Relaxed structures: Cd6S5Se

The amount of Ag in Cd6S5Se was varied, by putting it in place of one Cd atom (site 3 of 6) in cells of 48 and 12 atoms. In each cell the atoms and the lattice relaxed.

Ag substituting for Cd (site 3 of 6) in Cd6S5Se (P3m1), 4.17% Ag, spin-polarized, relaxed in PBEsol (VASP):
{"group": "P3m1", "cell": {"a": 8.283, "c": 20.383}, "sites": [["Ag", "1a", 0, 0, 0.5086], ["Cd", "1a", 0, 0, 0.1624], ["Cd", "1a", 0, 0, 0.8335], ["Cd", "1c", "2/3", "1/3", 0.3281], ["Cd", "1c", "2/3", "1/3", 0.6693], ["Cd", "1c", "2/3", "1/3", 0.998], ["Cd", "3d", 0.0001, 0.5, 0.8336], ["Cd", "3d", 0.0033, 0.5016, 0.5071], ["Cd", "3d", 0.1638, 0.3277, 0.3265], ["Cd", "3d", 0.1667, 0.3333, 0.6685], ["Cd", "3d", 0.1668, 0.3335, 0.9982], ["Cd", "3d", 0.5004, 0.0007, 0.1628], ["S", "1a", 0, 0, 0.0385], ["S", "1a", 0, 0, 0.7097], ["S", "1c", "2/3", "1/3", 0.2042], ["S", "1c", "2/3", "1/3", 0.5449], ["S", "1c", "2/3", "1/3", 0.8742], ["S", "3d", 0.0001, 0.5, 0.7097], ["S", "3d", 0.1644, 0.3289, 0.545], ["S", "3d", 0.1666, 0.3333, 0.203], ["S", "3d", 0.1667, 0.3333, 0.8742], ["S", "3d", 0.5001, 0.0002, 0.0388], ["Se", "1a", 0, 0, 0.3807], ["Se", "3d", 0.002, 0.501, 0.3767]]}

Ag substituting for Cd (site 3 of 6) in Cd6S5Se (P3m1), 16.7% Ag, spin-polarized, relaxed in PBEsol (VASP):
12
Lattice="4.1158 0 0 -2.0579 -3.5644 0 0 0 -20.3157" pbc="T T T"
Cd 0 -2.376 -20.267
S 0 -2.376 -17.747
Cd 0 0 -16.89
S 0 0 -14.372
Cd 0 -2.376 -13.497
S 0 -2.376 -10.979
Ag 0 0 -10.395
Se 0 0 -7.746
Cd 0 -2.376 -6.694
S 0 -2.376 -4.172
Cd 0 0 -3.328
S 0 0 -0.805
